Cubic Mn2AlTaO6 from first principles

Mn2AlTaO6 was derived from Mg2AlTaO6 (Fm-3m; itself made from Sr2AlTaO6 by substitution) by replacing Mg by Mn.

We optimised the atoms and lattice with plane-wave PBEsol in VASP, keeping the symmetry. We then ran local-orbital PBEsol+U (SIESTA; U = 3.5 eV on Mn 3d) on the result. For comparison we relaxed it with the machine-learned potential MACE-MPA-0.

Computing times, on virtual CPUs of a shared server
Method | k-points | One run
PBEsol (VASP) | 6×6×6 | not given
PBEsol+U (SIESTA) | 6×6×6 | 86 s on 4 CPUs
MACE-MPA-0 | n/a | under 1 s on 1 CPU
One run is the wall time to compute the 10-atom cell from scratch, at fixed geometry with those k-points, plus any analysis of its bands, orbitals and charges, which differs between methods.

A machine-learned potential finds that this structure, once disturbed, distorts and gains at least 234 meV per atom. The formation energy's elemental references include antiferromagnetic fcc Mn. Bulk Mn2AlTaO6 was computed with parallel spins. At its relaxed geometry under PBEsol, the lower of two antiparallel starts ends about 30 meV per magnetic atom lower, so the moment, gap and stability given are not the ground state's.

The crystal is cubic (Fm-3m). Its primitive cell in POSCAR format:
Mn2AlTaO6
1.0
0 3.7904 3.7904
3.7904 0 3.7904
3.7904 3.7904 0
O Mn Al Ta
6 2 1 1
Direct
0.7429 0.2571 0.2571
0.2571 0.7429 0.7429
0.2571 0.7429 0.2571
0.7429 0.2571 0.7429
0.2571 0.2571 0.7429
0.7429 0.7429 0.2571
0.25 0.25 0.25
0.75 0.75 0.75
0.5 0.5 0.5
0 0 0

Property | PBEsol | PBEsol+U | MACE-MPA-0
Band gap (eV) | 1.07 | 1.30 | n/a
Formation energy (eV/atom) | −2.033 | n/a | n/a
Spin moment per atom (μB) | 1.00 | 1.00 | n/a
Volume per atom (Å³) | 10.89 | n/a | 11.43

In PBEsol the valence edge is mainly O p; the conduction edge is mainly Mn s and O s.

At 0 K, MACE-MPA-0 finds it unstable, with imaginary vibration at the zone centre (down to 282i cm⁻¹).